Relaxed structures: RuInSn

In RuInSn, a fraction x of the Ru atoms was replaced by Mn. Every composition used one cell of 12 atoms with 4 of these sites, and the atoms and the lattice relaxed.

RuInSn (P4/mbm), relaxed in PBEsol (VASP):
{"group": "P4/mbm", "cell": {"a": 6.358, "c": 5.879}, "sites": [["In", "4g", 0.2201, 0.7201, 0], ["Ru", "4e", 0, 0, 0.2571], ["Sn", "4h", 0.1604, 0.3396, 0.5]]}
